Crystal record: Co2Sn3Ge (Pn-3m)

Co2Sn3Ge was derived from CoSn2 (Fm-3m) by replacing 25% of the Sn by Ge in an ordered pattern.

The geometry is from r2SCAN (500 eV cutoff) under symmetry constraints. Values from the hybrid HSE06, PBEsol and the machine-learned potential SevenNet-0 follow a separate relaxation.

Computing times, on virtual CPUs of a shared Intel Xeon server
Method | k-points | One run
r2SCAN | 5×5×5 | 40 s on 1 CPU
PBEsol | 5×5×5 | 25 s on 1 CPU
HSE06 | 5×5×5 | 67 s on 6 CPUs
SevenNet-0 | n/a | under 1 s on 1 CPU
PBEsol+DMFT (w2dynamics) | 6×6×6 | not given
One run is the wall time to compute the 12-atom cell from scratch, at fixed geometry with those k-points, plus any analysis of its bands, orbitals and charges, which differs between methods. DMFT's k-points and times are for primitive cells, which can have fewer atoms, and one run covers its bands and all the iterations of its loop.

The properties listed below are for a state with no moment on Co. HSE06 tends to make a metal's bands too wide and its moments too large, so a GGA is often nearer to measurement. The density of states is a broadened average over interpolated bands, and can be 20% or more from the value at the Fermi level itself.

The crystal is cubic (Pn-3m). Its primitive cell in POSCAR format:
Co2Sn3Ge
1.0
-4.2608 4.2608 0
-4.2608 -4.2608 0
0 0 6.0257
Co Ge Sn
4 2 6
Direct
0 0 0
0 0.5 0.5
0.5 0 0.5
0.5 0.5 0
0.25 0.25 0.25
0.75 0.75 0.75
0.25 0.75 0.75
0.75 0.25 0.75
0.75 0.75 0.25
0.75 0.25 0.25
0.25 0.75 0.25
0.25 0.25 0.75

Formation energy (eV/atom): r2SCAN gives 0.079, HSE06 gives 0.145, PBEsol gives −0.106, SevenNet-0 gives −0.072
Volume per atom (Å³): r2SCAN gives 18.23, HSE06 gives 17.86, PBEsol gives 18.03, SevenNet-0 gives 19.05
Bulk modulus (GPa): PBEsol gives 114, SevenNet-0 gives 102
Density of states within 0.4 eV of E_F (states/eV per atom): r2SCAN gives 0.60, HSE06 gives 0.38, PBEsol gives 0.64

It has no band gap in r2SCAN, and the states at the Fermi level are mainly Co d and Sn p. It has none in HSE06 either. Dynamical mean-field theory (PBEsol+DMFT in w2dynamics; U = 7.3 eV and J = 0.88 eV on Co d) describes the paramagnet at 600 K. Such results depend on U and J. The paramagnet is a Fermi liquid. It has a mass enhancement of 1.2 and no large unscreened d moment.

At 0 K, r2SCAN finds no imaginary vibration at the zone centre, though HSE06 finds almost no stiffness against one strain. In r2SCAN it is unstable against its elements.